Crystal record: CsCrNb2O7 (Pmc21)

The starting structure is that of CsBiNb2O7 (Pmc21), with Bi replaced by Cr.

Method
VASP relaxed the atoms and the lattice in PBE+U, with PBE PAW potentials (O, Cr_pv, Nb_pv, Cs_sv), a 520 eV cutoff, Gaussian smearing of 0.05 eV, U = 3.7 eV on Cr d and 2×5×4 k-points along the computed cell's own vectors. r2SCAN was run once at that geometry, with no U, from the same starting spins. Its potential for Cr has the 3p shell in the core. The spins are collinear and spin–orbit coupling is left out, so no moment has an orbital part. An atom's moment is the part within a sphere round it, so the atoms' moments needn't add up to the cell's. In a test, such moments on V to Ni lay typically 0.2 to 0.4 μB from measured ordered moments. In a test, a search of spin orders like the one below ended with antiparallel spins for three in four known antiferromagnets, and with parallel ones for seven in eight ferromagnets.

Computing times, on virtual CPUs of a shared server
Method | k-points | Work | Runs | Total CPU time
PBE+U (VASP) | 2×5×4 | 1 cell of 22 atoms, relaxed | 4 | 1.7 h
r2SCAN (VASP) | 2×5×4 | 1 cell of 22 atoms, fixed geometry | 1 | 59 min
A total includes any relaxation, mostly from another method's geometry, and further runs for band edges, spin states, other properties or references, whose cells and meshes can differ.

A machine-learned potential finds that the relaxed structure, once disturbed, distorts and gains about 30 meV per atom or more. The PBE+U formation energy is against the pure elements, each relaxed by the same method but with no U on Cr. It includes the fitted corrections of Wang et al. (2021) that the Materials Project uses: −0.687 eV for each O and −1.999 eV for each Cr. In a test on known compounds, such values lay typically 0.05 eV per atom from measured enthalpies, and over 0.18 in one case of ten. It doesn't show whether the crystal is stable against other compounds.

Structure
The crystal is orthorhombic (Pmc21). Its 22-atom cell in fractional coordinates:
a, b, c = 11.336, 5.231, 5.469 Å; α, β, γ = 90°, 90°, 90°
O 0.8203 0.408 0.1065
O 0.8762 0.9428 0.9693
O 0.348 0.796 0.2367
O 0.1238 0.9428 0.9693
O 0.1238 0.0572 0.4693
O 0 0.6206 0.3244
O 0.652 0.204 0.7367
O 0.8203 0.592 0.6065
O 0 0.3794 0.8244
O 0.1797 0.592 0.6065
O 0.652 0.796 0.2367
O 0.348 0.204 0.7367
O 0.1797 0.408 0.1065
O 0.8762 0.0572 0.4693
Cr 0 0.2901 0.168
Cr 0 0.7099 0.668
Nb 0.8094 0.2458 0.7529
Nb 0.1906 0.7542 0.2529
Nb 0.8094 0.7542 0.2529
Nb 0.1906 0.2458 0.7529
Cs 0.5 0.262 0.234
Cs 0.5 0.738 0.734

Spin moments in μB, in the same order of atoms:
PBE+U: −0.02 0.00 0.00 0.00 0.00 −0.08 0.00 −0.02 −0.08 −0.02 0.00 0.00 −0.02 0.00 3.01 3.01 0.02 0.02 0.02 0.02 0.00 0.00
r2SCAN: −0.01 0.01 0.00 0.01 0.01 −0.06 0.00 −0.01 −0.06 −0.01 0.00 0.00 −0.01 0.01 2.94 2.94 0.02 0.02 0.02 0.02 0.00 0.00

Results
Property | Method and value
Net spin moment of the 22-atom cell | PBE+U gives 6.00 μB, r2SCAN gives 6.00 μB
Formation energy | PBE+U gives −2.679 eV/atom
Volume | PBE+U gives 14.74 Å³ per atom

In PBE+U the state given has parallel spins, and a gap at the computed k-points. Its spins started with sizes of 4 μB on Cr and 0.6 μB on Nb. The crystal was first relaxed from a start with parallel spins, and one other pattern of signs was then tried at that geometry. The first state is the one given. The other had antiparallel spins that cancel, and lay 40 meV per atom of Cr above it. An order that wasn't tried may lie lower. The relaxation kept the symmetry of the atoms and their starting spins. Any distortions of under 0.02 Å were then averaged out.